TaNb2W3 (Amm2)

This crystal was modelled from TiNb2W3 (Amm2; itself made from Nb by substitution) by replacing Ti by Ta.

How was it computed?
We optimised the atoms and lattice with plane-wave r2SCAN in VASP, keeping the symmetry. For comparison we relaxed it with PBEsol (VASP) and the machine-learned potential PET-MAD-S 1.6.

Computing times, on virtual CPUs of a shared Intel Xeon server
Method | k-points | One run
r2SCAN (VASP) | 12×9×12 | not given
r2SCAN (GPAW) | 12×9×12 | 8.4 min on 8 CPUs
PBEsol (VASP) | 12×9×12 | not given
revTPSS (VASP) | 12×9×12 | not given
PET-MAD-S 1.6 | n/a | under 1 s on 1 CPU
One run is the wall time to compute the 6-atom cell from scratch, at fixed geometry with those k-points, plus any analysis of its bands, orbitals and charges, which differs between methods.

The density of states is a broadened average over interpolated bands, and can be 20% or more from the value at the Fermi level itself.

Where are the atoms?
The crystal is orthorhombic (Amm2). Its primitive cell in extended XYZ format, in Å:
6
Lattice="0 -3.2246 0 4.5682 0 0 0 1.6123 6.8681" pbc="T T T"
Ta 2.284 0 2.328
Nb 2.284 0 6.824
Nb 0 0 4.572
W 0 0 0.054
W 2.284 -1.612 4.583
W 0 -1.612 2.243

What does the calculation predict?
Method | Formation energy (eV/atom) | Volume per atom (Å³) | Bulk modulus (GPa) | Density of states at E_F (states/eV per atom)
r2SCAN | −0.069 | 16.86 | n/a | 0.64
PBEsol | −0.074 | 16.51 | n/a | 0.62
PET-MAD-S 1.6 | −0.047 | 16.97 | 174 | n/a

It has no band gap in r2SCAN, and the states at the Fermi level are mainly W d and Nb d.

What is known of its stability?
At 0 K, PET-MAD-S 1.6 finds no imaginary vibration in a supercell of 48 atoms.